Relaxed structures: GdN

Films of GdN with (110) faces were cut to different thicknesses. Each has the bulk's composition, and bare surfaces. The in-plane lattice was held at the bulk's, and all atoms relaxed.

The (110) surface of GdN (Fm-3m), 5.2 Å film, spin-polarized, relaxed in PBEsol (VASP):
6
Lattice="3.4823 0 0 0 4.9247 0 0 0 16.4822" pbc="T T F"
Gd 1.741 2.462 6.582
N 1.741 0 6.677
Gd 0 0 8.241
N 0 2.462 8.241
N 1.741 0 9.806
Gd 1.741 2.462 9.9

The (110) surface of GdN (Fm-3m), 7.0 Å film, spin-polarized, relaxed in PBEsol (VASP):
8
Lattice="3.4823 0 0 0 4.9247 0 0 0 18.2233" pbc="T T F"
Gd 1.741 2.462 6.565
N 1.741 0 6.764
N 0 2.462 7.985
Gd 0 0 8.151
Gd 1.741 2.462 10.072
N 1.741 0 10.238
N 0 2.462 11.459
Gd 0 0 11.658

The (110) surface of GdN (Fm-3m), 8.7 Å film, spin-polarized, relaxed in PBEsol (VASP):
10
Lattice="3.4823 0 0 0 4.9247 0 0 0 19.9644" pbc="T T F"
Gd 1.741 2.462 6.594
N 1.741 0 6.714
N 0 2.462 8.12
Gd 0 0 8.192
N 1.741 0 9.982
Gd 1.741 2.462 9.982
Gd 0 0 11.772
N 0 2.462 11.844
N 1.741 0 13.251
Gd 1.741 2.462 13.37

The (110) surface of GdN (Fm-3m), 10.4 Å film, spin-polarized, relaxed in PBEsol (VASP):
12
Lattice="3.4823 0 0 0 4.9247 0 0 0 21.7055" pbc="T T F"
Gd 1.741 2.462 6.569
N 1.741 0 6.738
N 0 2.462 8.026
Gd 0 0 8.159
Gd 1.741 2.462 10.022
N 1.741 0 10.129
N 0 2.462 11.577
Gd 0 0 11.683
Gd 1.741 2.462 13.546
N 1.741 0 13.68
N 0 2.462 14.968
Gd 0 0 15.137
